VPtAl2 (P4/mmm)

The starting structure is a calculated one from the Alexandria database (agm001196613).

Structure relaxed by r2SCAN in our DFT code. Relaxed separately: the hybrid HSE06 (our DFT code).

Computing times, on virtual CPUs of a shared Intel Xeon server
Method | k-points | One run
r2SCAN (our DFT code) | 9×9×10 | 46 s on 1 CPU
r2SCAN-L (VASP) | 9×9×10 | not given
SCAN (GPAW) | 9×9×10 | not given
HSE06 (our DFT code) | 7×7×8 | 63 s on 2 CPUs
RPA@r2SCAN (VASP) | n/a | not given
PBEsol+DMFT (w2dynamics) | 16×16×16 | not given
One run is the wall time to compute the 4-atom cell from scratch, at fixed geometry with those k-points, plus any analysis of its bands, orbitals and charges, which differs between methods. The RPA's time for a cell covers about twenty starts of its program, on the primitive cell and several k-meshes, which count as one run. DMFT's k-points and times are for primitive cells, which can have fewer atoms, and one run covers its bands and all the iterations of its loop.

The plasma energy is the unscreened one, from the bands' slopes on the Fermi surface, which was sampled on a fine grid of its own, and not on the k-mesh. It is not the plasmon's energy, which is shifted by transitions between bands. Among metals that have been measured, Drude fits to optical data mostly come within 10% of such values for simple and noble metals. They are up to about 40% lower for transition metals and their compounds, and lower still for strongly correlated ones. The mean over directions is a root mean square. Spin-orbit coupling can matter with Pt: in tests on metals with 5d elements, it lowered the plasma energy by 5% typically and 17% at most. The resistivity is only the part that phonons cause in a perfect, ordered crystal, by the Boltzmann equation with harmonic phonons and no thermal expansion. In tests, half of 74 compounds measured 1.1 to 2 times r2SCAN's value, or 1.2 to 2.1 times PBEsol's, in part from their defects. A quarter measured more, carbides often several times as much, and a few about a third less than was computed. Spin-orbit coupling is left out, and can matter with Pt: in tests with Ta, W, Re, Ir and Pt, leaving it out put the resistivity 4 to 36% low. The mean over directions is the inverse of the mean conductivity, and is near a polycrystal's value. HSE06 tends to make a metal's bands too wide and its moments too large, so a GGA is often nearer to measurement.

The crystal is tetragonal (P4/mmm). Its primitive cell in POSCAR format:
VPtAl2
1.0
3.9837 0 0
0 3.9837 0
0 0 3.5714
Al V Pt
2 1 1
Direct
0 0.5 0.5
0.5 0 0.5
0 0 0
0.5 0.5 0

Formation energy (eV/atom): r2SCAN gives −0.676, HSE06 gives −0.731
Volume per atom (Å³): r2SCAN gives 14.17, HSE06 gives 14.07
Resistivity from phonons at 300 K (mean over directions), in μΩ cm: r2SCAN gives 14.7
Drude plasma energy (mean over directions), in eV: r2SCAN gives 4.46

It has no band gap in r2SCAN, and the states at the Fermi level are mainly V d. It has none in HSE06 either. Dynamical mean-field theory (PBEsol+DMFT in w2dynamics; U = 4.9 eV and J = 0.64 eV on V d) describes the paramagnet at 600 K. Such results depend on U and J. The paramagnet is a metal whose quasiparticles are damped, so its mass enhancement is rough. It has a mass enhancement of 2.1 and unscreened d moments of up to 1.2 μB.

At 0 K, r2SCAN finds no imaginary vibration in a supercell of 144 atoms, though the machine-learned potential PET-OMAD-S finds it unstable, with imaginary vibration in a supercell of 32 atoms (down to 56i cm⁻¹). The RPA's numerical error is about 5 meV per atom in a crystal with a clear gap and 15 in one without, or at times three times that, so it doesn't resolve smaller differences. In RPA@r2SCAN (VASP), at the r2SCAN geometry, this crystal's formation energy from the elements is −0.650 eV/atom.